Computed properties of LiSrCuF6 (P312)

The starting structure is a calculated one from the Alexandria database (agm005071128).

HSE06: hybrid DFT (our DFT code), gave the structure
r2SCAN: meta-GGA DFT (our DFT code), relaxed for itself
PBEsol+SOC: plane-wave DFT (VASP), at the HSE06 geometry

Computing times, on virtual CPUs of a shared AMD EPYC server
Method | k-points | One run
HSE06 (our DFT code) | 3×3×3 | 86 s on 1 CPU
r2SCAN (our DFT code) | 6×6×5 | 78 s on 1 CPU
PBEsol+SOC (VASP) | 6×6×5 | not given
r2SCAN+D4 (our DFT code) | 6×6×5 | 46 s on 1 CPU
mBEEF (VASP) | 6×6×5 | not given
PBEsol+DMFT (w2dynamics) | 8×8×6 | not given
One run is the wall time to compute the 9-atom cell from scratch, at fixed geometry with those k-points, plus any analysis of its bands, orbitals and charges, which differs between methods. Semilocal runs correct the energies, forces and stresses of HSE06 (our DFT code) for a coarse k-mesh, and a single run's time leaves them out. DMFT's k-points and times are for primitive cells, which can have fewer atoms, and one run covers its bands and all the iterations of its loop.

The HSE06 k-mesh is coarse, which can put its gap about 0.05 eV off. Bulk LiSrCuF6 was computed with parallel spins. At its relaxed geometry under PBEsol, the lower of two antiparallel starts ends within 15 meV per magnetic atom, so the true order is left open.

The crystal is trigonal (P312). Its primitive cell in extended XYZ format, in Å:
9
Lattice="4.4589 0 -2.5744 -4.4589 0 -2.5744 0 5.2032 0" pbc="T T T"
Li 0 0 0
F 1.376 4.13 -1.029
F 2.88 4.13 -3.251
F 0.203 4.13 -3.443
F 1.376 1.073 -4.12
F 2.88 1.073 -1.897
F 0.203 1.073 -1.706
Cu 1.486 0 -2.574
Sr -1.486 2.602 -2.574

Sr has 6 F at 2.44 Å; Li has 6 F at 2.03 Å; Cu has 6 F at 1.88 Å.

At 0 K, HSE06 finds no imaginary vibration at the zone centre.

Band gap (eV): HSE06 gives 4.18, r2SCAN gives 2.11, PBEsol+SOC gives 1.07
Formation energy (eV/atom): HSE06 gives −2.760, r2SCAN gives −2.896
Spin moment per atom (μB): HSE06 gives 0.22, r2SCAN gives 0.22, PBEsol+SOC gives 0.22
Volume per atom (Å³): HSE06 gives 13.27, r2SCAN gives 13.10
Harmonic-mean electron mass (m_e): r2SCAN gives 4.867

Local-orbital LDA in the program SIESTA disagrees on the harmonic-mean electron mass, giving 3.562 m_e. Dynamical mean-field theory (PBEsol+DMFT in w2dynamics; U = 9.4 eV and J = 0.98 eV on Cu d; a static U of 12 eV on F p) describes the paramagnet at 600 K. Such results depend on U and J, and a gap is typically 0.6 eV off. The paramagnet is an insulator, whose states are 54% Cu d just below the gap and 89% just above. It has a gap of about 4.9 eV and unscreened d moments of up to 1.8 μB.